Monoclinic CdIn2 from first principles

The starting structure is that of In (I4/mmm), with 1/3 of the In replaced by Cd in one ordered arrangement.

How was it computed?
Structure relaxed by PBEsol in the program VASP.

Computing times, on virtual CPUs of a shared server
Method | k-points | One run
PBEsol (VASP) | 13×13×5 | 2.5 min on 1 CPU
One run is the wall time to compute the 3-atom cell from scratch, at fixed geometry with those k-points, plus any analysis of its bands, orbitals and charges, which differs between methods.

The density of states is a broadened average over interpolated bands, and can be 20% or more from the value at the Fermi level itself. The Fermi velocity is from interpolated bands, which at times puts it 10 to 20% too low.

Where are the atoms?
data_CdIn2
_symmetry_space_group_name_H-M 'C2/m'
_symmetry_Int_Tables_number 12
_cell_length_a 5.668
_cell_length_b 3.369
_cell_length_c 7.605
_cell_angle_alpha 90
_cell_angle_beta 91.02
_cell_angle_gamma 90
loop_
_atom_site_label
_atom_site_fract_x
_atom_site_fract_y
_atom_site_fract_z
Cd1 0 0 0.5
In1 0.3329 0 0.1729

What does the calculation predict?
Property | PBEsol
Formation energy (eV/atom) | 0.031
Volume per atom (Å³) | 24.20
Bulk modulus (GPa) | 43
Density of states at E_F (states/eV per atom) | 0.48
Shear modulus (GPa) | 4
Debye temperature from elasticity (K) | 85
Highest phonon at Γ (cm⁻¹) | 111
Mean Fermi velocity (10⁵ m/s) | 11.3

It has no band gap in PBEsol. With 17×17×7 k-points in place of 13×13×5, PBEsol gives a density of states at E_F of 0.44 states/eV per atom and a mean Fermi velocity of 12.5 × 10⁵ m/s.

What is known of its stability?
At 0 K, PBEsol finds no imaginary vibration at the zone centre. The machine-learned potential PET-OMAD-S relaxes the crystal into a higher symmetry, or very nearly so. In PBEsol it is unstable against its elements.